Relaxed structures: Sc3Zr3MnSb2

The amount of Re in Sc3Zr3MnSb2 was varied, by putting it in place of one Mn atom in cells of 54 and 36 atoms. In each cell the atoms and the lattice relaxed.

Sc3Zr3MnSb2 (P-62m), spin-polarized, relaxed in HSE06:
{"group": "P-62m", "cell": {"a": 7.619, "c": 4.106}, "sites": [["Mn", "1a", 0, 0, 0], ["Sb", "2d", "1/3", "2/3", 0.5], ["Sc", "3f", 0, 0.4003, 0], ["Zr", "3g", 0, 0.7665, 0.5]]}

Re substituting for Mn in Sc3Zr3MnSb2 (P-62m), 16.7% Re, spin-polarized, relaxed in r2SCAN:
{"group": "R3m", "cell": {"a": 13.349, "c": 23.691}, "sites": [["Mn", "3a", 0, 0, 0.1639], ["Mn", "3a", 0, 0, 0.3333], ["Mn", "3a", 0, 0, 0.5008], ["Mn", "3a", 0, 0, 0.6666], ["Mn", "3a", 0, 0, 0.8351], ["Re", "3a", 0, 0, 0.0003], ["Sb", "18c", 0.0002, 0.3323, 0.2498], ["Sb", "18c", 0.0003, 0.3347, 0.0836], ["Sc", "9b", 0.0626, 0.5313, 0.6667], ["Sc", "9b", 0.0668, 0.5334, 0.1673], ["Sc", "9b", 0.068, 0.534, 0.8328], ["Sc", "9b", 0.0681, 0.534, 0.5001], ["Sc", "9b", 0.0689, 0.5344, 0.3332], ["Sc", "9b", 0.0698, 0.5349, 0.9999], ["Zr", "9b", 0.155, 0.0775, 0.2484], ["Zr", "9b", 0.1556, 0.0778, 0.7501], ["Zr", "9b", 0.1556, 0.0778, 0.4179], ["Zr", "9b", 0.1568, 0.0784, "7/12"], ["Zr", "9b", 0.1602, 0.0801, 0.9194], ["Zr", "9b", 0.161, 0.0805, 0.0809]]}

Re substituting for Mn in Sc3Zr3MnSb2 (P-62m), 16.7% Re, spin-polarized, relaxed in PBEsol:
{"group": "R3m", "cell": {"a": 13.358, "c": 22.171}, "sites": [["Mn", "3a", 0, 0, 0.1684], ["Mn", "3a", 0, 0, 0.3322], ["Mn", "3a", 0, 0, 0.5006], ["Mn", "3a", 0, 0, 0.6675], ["Mn", "3a", 0, 0, 0.8308], ["Re", "3a", 0, 0, 0.0003], ["Sb", "18c", 0.0002, 0.3339, 0.2501], ["Sb", "18c", 0.0014, 0.3342, 0.0833], ["Sc", "9b", 0.0678, 0.5339, 0.8342], ["Sc", "9b", 0.0682, 0.5341, 0.3338], ["Sc", "9b", 0.0693, 0.5347, 0.4991], ["Sc", "9b", 0.0707, 0.5354, 0.9996], ["Sc", "9b", 0.0719, 0.5359, 0.1666], ["Sc", "9b", 0.0722, 0.5361, 0.6664], ["Zr", "9b", 0.1571, 0.0786, 0.4161], ["Zr", "9b", 0.1577, 0.0789, 0.5847], ["Zr", "9b", 0.1596, 0.0798, 0.2493], ["Zr", "9b", 0.1598, 0.0799, 0.7499], ["Zr", "9b", 0.1605, 0.0803, 0.9123], ["Zr", "9b", 0.1611, 0.0806, 0.0878]]}

Re substituting for Mn in Sc3Zr3MnSb2 (P-62m), 25% Re, spin-polarized, relaxed in r2SCAN:
{"group": "P-62m", "cell": {"a": 7.714, "c": 15.795}, "sites": [["Mn", "1b", 0, 0, 0.5], ["Mn", "2e", 0, 0, 0.2468], ["Re", "1a", 0, 0, 0], ["Sb", "4h", "1/3", "2/3", 0.1261], ["Sb", "4h", "1/3", "2/3", 0.3751], ["Sc", "3f", 0, 0.4026, 0], ["Sc", "3g", 0, 0.3972, 0.5], ["Sc", "6i", 0, 0.3987, 0.2494], ["Zr", "6i", 0, 0.7597, 0.1214], ["Zr", "6i", 0, 0.7667, 0.3735]]}

Re substituting for Mn in Sc3Zr3MnSb2 (P-62m), 25% Re, spin-polarized, relaxed in PBEsol:
{"group": "P-62m", "cell": {"a": 7.71, "c": 14.828}, "sites": [["Mn", "1b", 0, 0, 0.5], ["Mn", "2e", 0, 0, 0.2526], ["Re", "1a", 0, 0, 0], ["Sb", "4h", "1/3", "2/3", 0.1259], ["Sb", "4h", "1/3", "2/3", 0.3761], ["Sc", "3f", 0, 0.3942, 0], ["Sc", "3g", 0, 0.3941, 0.5], ["Sc", "6i", 0, 0.3958, 0.2524], ["Zr", "6i", 0, 0.7593, 0.1313], ["Zr", "6i", 0, 0.7617, 0.3758]]}

Re substituting for Mn in Sc3Zr3MnSb2 (P-62m), 25% Re, spin-polarized, relaxed in HSE06:
{"group": "P-62m", "cell": {"a": 7.676, "c": 16.109}, "sites": [["Mn", "1b", 0, 0, 0.5], ["Mn", "2e", 0, 0, 0.2452], ["Re", "1a", 0, 0, 0], ["Sb", "4h", "1/3", "2/3", 0.1257], ["Sb", "4h", "1/3", "2/3", 0.3744], ["Sc", "3f", 0, 0.403, 0], ["Sc", "3g", 0, 0.3992, 0.5], ["Sc", "6i", 0, 0.3994, 0.2477], ["Zr", "6i", 0, 0.7595, 0.1174], ["Zr", "6i", 0, 0.7663, 0.3736]]}
